Relaxed structures: VSO5

In VSO5, the spins of the V atoms were started parallel, alternating in sign from one plane of V to the next, or absent. The atoms, the lattice and the sizes of the moments relaxed in each state.

VSO5 (P4/n), spins ferromagnetic, relaxed in PBEsol (VASP):
{"group": "P4/n", "origin": 2, "cell": {"a": 6.25, "c": 4.037}, "sites": [["O", "2c", 0.25, 0.25, 0.7738], ["O", "8g", 0.0612, 0.7157, 0.7154], ["S", "2b", 0.25, 0.75, 0.5], ["V", "2c", 0.25, 0.25, 0.3766]]}

VSO5 (P4/n), spins alternating (100) planes, relaxed in PBEsol (VASP):
{"group": "P4/n", "origin": 2, "cell": {"a": 6.251, "c": 4.041}, "sites": [["O", "2c", 0.25, 0.25, 0.226], ["O", "8g", 0.0611, 0.7162, 0.2847], ["S", "2b", 0.25, 0.75, 0.5], ["V", "2c", 0.25, 0.25, 0.6226]]}

VSO5 (started in P4/n), no spin, relaxed in PBEsol (VASP):
{"group": "P4/nmm", "origin": 2, "cell": {"a": 6.272, "c": 4.028}, "sites": [["O", "2c", 0.25, 0.25, 0.7682], ["O", "8i", 0.0601, 0.75, 0.7181], ["S", "2b", 0.25, 0.75, 0.5], ["V", "2c", 0.25, 0.25, 0.369]]}
